Crystal record: Hf2TiCr (Imm2)

Hf2TiCr was derived from Ti3Cr (Imm2) by replacing 66.7% of the Ti by Hf in an ordered pattern.

Structure relaxed by r2SCAN in our DFT code. Relaxed separately: PBEsol (our DFT code), the machine-learned potential PET-OMat-S and BEEF-vdW (VASP).

Computing times, on virtual CPUs of a shared AMD EPYC server
Method | k-points | One run
r2SCAN (our DFT code) | 12×12×12 | 3.1 min on 1 CPU
PBEsol (our DFT code) | 12×12×12 | 2.1 min on 1 CPU
BEEF-vdW (VASP) | 12×12×12 | not given
PET-OMat-S | n/a | under 1 s on 1 CPU
PBEsol+DMFT (w2dynamics) | 12×12×12 | not given
One run is the wall time to compute the 4-atom cell from scratch, at fixed geometry with those k-points, plus any analysis of its bands, orbitals and charges, which differs between methods. DMFT's k-points and times are for primitive cells, which can have fewer atoms, and one run covers its bands and all the iterations of its loop.

The properties listed below are for a state with no moment on Cr. BEEF-vdW is a GGA with nonlocal correlation for dispersion forces, fitted with surface chemistry in mind. The density of states is a broadened average over interpolated bands, and can be 20% or more from the value at the Fermi level itself.

{"space_group": "Imm2 (No. 44)", "abc_angstrom": [3.231, 4.701, 9.51], "angles": [90, 90, 90], "sites": [["Hf", "2b", 0, 0.5, 0.0013], ["Hf", "2a", 0, 0, 0.2186], ["Ti", "2a", 0, 0, 0.7929], ["Cr", "2b", 0, 0.5, 0.4872]]}

At 0 K, r2SCAN finds no imaginary vibration at the zone centre, though PBEsol finds a vibration that is very soft or unstable. In r2SCAN it is unstable against its elements.

Property | r2SCAN | PBEsol | PET-OMat-S | BEEF-vdW
Formation energy (eV/atom) | 0.139 | 0.066 | 0.071 | 0.058
Volume per atom (Å³) | 18.06 | 17.48 | 18.18 | 18.20
Bulk modulus (GPa) | n/a | n/a | 115 | n/a
Density of states within 0.4 eV of E_F (states/eV per atom) | 1.17 | 1.23 | n/a | 1.32

It has no band gap in r2SCAN, and the states at the Fermi level are mainly Cr d, Hf d and Ti d. Dynamical mean-field theory (PBEsol+DMFT in w2dynamics; U = 4.5 eV and J = 0.7 eV on Cr d; U = 3.7 eV and J = 0.57 eV on Ti d) describes the paramagnet at 600 K. Such results depend on U and J. The paramagnet is a Fermi liquid. It has a mass enhancement of 1.3 and no large unscreened d moment.